Computed properties of MoPdSi2 (P4/mmm)

MoPdSi2 was built from RuPdSi2 (P4/mmm; itself made from RuSi by substitution) by replacing Ru by Mo.

We optimised the atoms and lattice with plane-wave PBEsol in our DFT code, keeping the symmetry. For comparison we relaxed it with r2SCAN+SOC (our DFT code), the machine-learned potential PET-OMat-S and PBE (VASP).

Computing times, on virtual CPUs of a shared Intel Xeon (Granite Rapids) server
Method | k-points | One run
PBEsol (our DFT code) | 13×13×6 | 20 s on 1 CPU
PBE (VASP) | 13×13×6 | not given
r2SCAN+SOC (our DFT code) | 13×13×6 | 86 s on 2 CPUs
PET-OMat-S | n/a | under 1 s on 1 CPU
One run is the wall time to compute the 4-atom cell from scratch, at fixed geometry with those k-points, plus any analysis of its bands, orbitals and charges, which differs between methods.

A machine-learned potential finds that this structure, once disturbed, distorts and gains at least 79 meV per atom. The density of states is a broadened average over interpolated bands, and can be 20% or more from the value at the Fermi level itself. The Fermi velocity is from interpolated bands, which at times puts it 10 to 20% too low.

Property | PBEsol | r2SCAN+SOC | PET-OMat-S | PBE
Formation energy (eV/atom) | −0.360 | n/a | −0.259 | −0.269
Volume per atom (Å³) | 13.73 | 13.90 | 14.17 | 14.19
Bulk modulus (GPa) | 199 | 188 | 170 | n/a
Density of states at E_F (states/eV per atom) | 0.55 | 0.51 | n/a | 0.56
Shear modulus (GPa) | 35 | 25 | 33 | n/a
Debye temperature from elasticity (K) | 299 | 251 | 291 | n/a
Highest phonon at Γ (cm⁻¹) | 341 | n/a | 300 | n/a
Mean Fermi velocity (10⁵ m/s) | 3.9 | 4.0 | n/a | 3.9

It has no band gap in PBEsol.

At 0 K, PBEsol finds no imaginary vibration at the zone centre, though PET-OMat-S finds it unstable, with imaginary vibration at the zone centre (down to 38i cm⁻¹).

The crystal is tetragonal (P4/mmm). Its primitive cell in POSCAR format:
MoPdSi2
1.0
3.0697 0 0
0 3.0697 0
0 0 5.8282
Si Mo Pd
2 1 1
Direct
0.5 0.5 0.2322
0.5 0.5 0.7678
0 0 0
0 0 0.5